Crystal record: BaGdBr5 (C2/c)

The starting structure is that of BaGdCl5 (C2/c), with Cl replaced by Br.

VASP relaxed the atoms and the lattice in PBE+U, with PBE PAW potentials (Br, Ba_sv_GW, Gd), a 520 eV cutoff, Gaussian smearing of 0.05 eV, U = 6 eV on Gd f and 4×4×3 k-points along the computed cell's own vectors. The spins are collinear and spin–orbit coupling is left out, so no moment has an orbital part. An atom's moment is the part within a sphere round it, so the atoms' moments needn't add up to the cell's. In a test, a search of spin orders like the one below ended with antiparallel spins for three in four known antiferromagnets, and with parallel ones for seven in eight ferromagnets.

Computing times, on virtual CPUs of a shared Intel Xeon server
Method | k-points | Work | Runs | Total CPU time
PBE+U (VASP) | 4×4×3 | 1 cell of 14 atoms, relaxed | 6 | 20 h
A total includes any relaxation, mostly from another method's geometry, and further runs for band edges, spin states, other properties or references, whose cells and meshes can differ.

The PBE+U formation energy is against the pure elements, each relaxed by the same method. It includes the fitted corrections of Wang et al. (2021) that the Materials Project uses: −0.534 eV for each Br. In a test on known compounds, such values lay typically 0.05 eV per atom from measured enthalpies, and over 0.18 in one case of ten. It doesn't show whether the crystal is stable against other compounds.

Property | Method and value
Net spin moment of the 14-atom cell | PBE+U gives 14.00 μB
Formation energy | PBE+U gives −2.381 eV/atom
Volume | PBE+U gives 31.57 Å³ per atom

In PBE+U the state given has parallel spins, and a gap at the computed k-points. Its spins started with sizes of 7 μB on Gd. The crystal was first relaxed from a start with parallel spins, and two other patterns of signs were then tried at that geometry. The first state is the one given. The nearest other had antiparallel spins that cancel, and lay within 1 meV per atom of Gd of it, above or below. So small a difference leaves the true order open. The relaxation kept the symmetry of the atoms and their starting spins. Any distortions of under 0.02 Å were then averaged out.

The crystal is monoclinic (C2/c). Its 14-atom cell in fractional coordinates:
a, b, c = 10.673, 10.673, 7.296 Å; α, β, γ = 91°, 91°, 147.8°
Br 0.6283 0.3717 0.25
Br 0.3717 0.6283 0.75
Br 0.2771 0.2115 0.5979
Br 0.7885 0.7229 0.9021
Br 0.8159 0.1948 0.4974
Br 0.8052 0.1841 0.0026
Br 0.1841 0.8052 0.5026
Br 0.1948 0.8159 0.9974
Br 0.2115 0.2771 0.0979
Br 0.7229 0.7885 0.4021
Ba 0.3274 0.6726 0.25
Ba 0.6726 0.3274 0.75
Gd 0.077 0.923 0.25
Gd 0.923 0.077 0.75

Spin moments in μB, in the same order of atoms:
PBE+U: −0.02 −0.02 −0.02 −0.02 −0.01 −0.01 −0.01 −0.01 −0.02 −0.02 0.00 0.00 6.86 6.86